Relaxed structures: Lu3SnC

In Lu3SnC, every Sn atom was replaced by Al or Pb. Each began in the structure of Lu3SnC, and the atoms and the lattice relaxed within its symmetry.

Lu3SnC (Pm-3m), relaxed in r2SCAN (VASP):
{"group": "Pm-3m", "cell": {"a": 4.738}, "sites": [["C", "1b", 0.5, 0.5, 0.5], ["Lu", "3c", 0, 0.5, 0.5], ["Sn", "1a", 0, 0, 0]]}

Lu3SnC (Pm-3m), relaxed in PBEsol (VASP):
{"group": "Pm-3m", "cell": {"a": 4.69}, "sites": [["C", "1b", 0.5, 0.5, 0.5], ["Lu", "3c", 0, 0.5, 0.5], ["Sn", "1a", 0, 0, 0]]}

Lu3SnC (Pm-3m), relaxed in LDA (GPAW):
{"group": "Pm-3m", "cell": {"a": 4.63}, "sites": [["C", "1b", 0.5, 0.5, 0.5], ["Lu", "3c", 0, 0.5, 0.5], ["Sn", "1a", 0, 0, 0]]}

Lu3SnC (Pm-3m), relaxed in OFR2 (VASP):
{"group": "Pm-3m", "cell": {"a": 4.698}, "sites": [["C", "1b", 0.5, 0.5, 0.5], ["Lu", "3c", 0, 0.5, 0.5], ["Sn", "1a", 0, 0, 0]]}

Lu3SnC (Pm-3m), relaxed in LAK (VASP):
{"group": "Pm-3m", "cell": {"a": 4.782}, "sites": [["C", "1b", 0.5, 0.5, 0.5], ["Lu", "3c", 0, 0.5, 0.5], ["Sn", "1a", 0, 0, 0]]}

Lu3SnC (Pm-3m), relaxed in HSE06 (VASP):
{"group": "Pm-3m", "cell": {"a": 4.764}, "sites": [["C", "1b", 0.5, 0.5, 0.5], ["Lu", "3c", 0, 0.5, 0.5], ["Sn", "1a", 0, 0, 0]]}

Lu3AlC (Pm-3m), relaxed in LDA (GPAW):
{"group": "Pm-3m", "cell": {"a": 4.628}, "sites": [["Al", "1a", 0, 0, 0], ["C", "1b", 0.5, 0.5, 0.5], ["Lu", "3c", 0, 0.5, 0.5]]}

Lu3AlC (Pm-3m), relaxed in OFR2 (VASP):
{"group": "Pm-3m", "cell": {"a": 4.691}, "sites": [["Al", "1a", 0, 0, 0], ["C", "1b", 0.5, 0.5, 0.5], ["Lu", "3c", 0, 0.5, 0.5]]}

Lu3AlC (Pm-3m), relaxed in LAK (VASP):
{"group": "Pm-3m", "cell": {"a": 4.748}, "sites": [["Al", "1a", 0, 0, 0], ["C", "1b", 0.5, 0.5, 0.5], ["Lu", "3c", 0, 0.5, 0.5]]}

Lu3AlC (Pm-3m), relaxed in HSE06 (VASP):
{"group": "Pm-3m", "cell": {"a": 4.758}, "sites": [["Al", "1a", 0, 0, 0], ["C", "1b", 0.5, 0.5, 0.5], ["Lu", "3c", 0, 0.5, 0.5]]}

Lu3PbC (Pm-3m), relaxed in r2SCAN (VASP):
{"group": "Pm-3m", "cell": {"a": 4.765}, "sites": [["C", "1b", 0.5, 0.5, 0.5], ["Lu", "3c", 0, 0.5, 0.5], ["Pb", "1a", 0, 0, 0]]}

Lu3PbC (Pm-3m), relaxed in LDA (GPAW):
{"group": "Pm-3m", "cell": {"a": 4.655}, "sites": [["C", "1b", 0.5, 0.5, 0.5], ["Lu", "3c", 0, 0.5, 0.5], ["Pb", "1a", 0, 0, 0]]}

Lu3PbC (Pm-3m), relaxed in OFR2 (VASP):
{"group": "Pm-3m", "cell": {"a": 4.725}, "sites": [["C", "1b", 0.5, 0.5, 0.5], ["Lu", "3c", 0, 0.5, 0.5], ["Pb", "1a", 0, 0, 0]]}

Lu3PbC (Pm-3m), relaxed in LAK (VASP):
{"group": "Pm-3m", "cell": {"a": 4.831}, "sites": [["C", "1b", 0.5, 0.5, 0.5], ["Lu", "3c", 0, 0.5, 0.5], ["Pb", "1a", 0, 0, 0]]}

Lu3PbC (Pm-3m), relaxed in HSE06 (VASP):
{"group": "Pm-3m", "cell": {"a": 4.791}, "sites": [["C", "1b", 0.5, 0.5, 0.5], ["Lu", "3c", 0, 0.5, 0.5], ["Pb", "1a", 0, 0, 0]]}

Lu3PbC (Pm-3m), held on the lattice of Lu3SnC, relaxed in r2SCAN (VASP):
{"group": "Pm-3m", "cell": {"a": 4.738}, "sites": [["C", "1b", 0.5, 0.5, 0.5], ["Lu", "3c", 0, 0.5, 0.5], ["Pb", "1a", 0, 0, 0]]}

Lu3PbC (Pm-3m), held on the lattice of Lu3SnC, relaxed in PBEsol (VASP):
{"group": "Pm-3m", "cell": {"a": 4.69}, "sites": [["C", "1b", 0.5, 0.5, 0.5], ["Lu", "3c", 0, 0.5, 0.5], ["Pb", "1a", 0, 0, 0]]}

Lu3PbC (Pm-3m), held on the lattice of Lu3SnC, relaxed in LDA (GPAW):
{"group": "Pm-3m", "cell": {"a": 4.63}, "sites": [["C", "1b", 0.5, 0.5, 0.5], ["Lu", "3c", 0, 0.5, 0.5], ["Pb", "1a", 0, 0, 0]]}

Lu3PbC (Pm-3m), held on the lattice of Lu3SnC, relaxed in OFR2 (VASP):
{"group": "Pm-3m", "cell": {"a": 4.698}, "sites": [["C", "1b", 0.5, 0.5, 0.5], ["Lu", "3c", 0, 0.5, 0.5], ["Pb", "1a", 0, 0, 0]]}

Lu3PbC (Pm-3m), held on the lattice of Lu3SnC, relaxed in LAK (VASP):
{"group": "Pm-3m", "cell": {"a": 4.782}, "sites": [["C", "1b", 0.5, 0.5, 0.5], ["Lu", "3c", 0, 0.5, 0.5], ["Pb", "1a", 0, 0, 0]]}

Lu3PbC (Pm-3m), held on the lattice of Lu3SnC, relaxed in HSE06 (VASP):
{"group": "Pm-3m", "cell": {"a": 4.764}, "sites": [["C", "1b", 0.5, 0.5, 0.5], ["Lu", "3c", 0, 0.5, 0.5], ["Pb", "1a", 0, 0, 0]]}
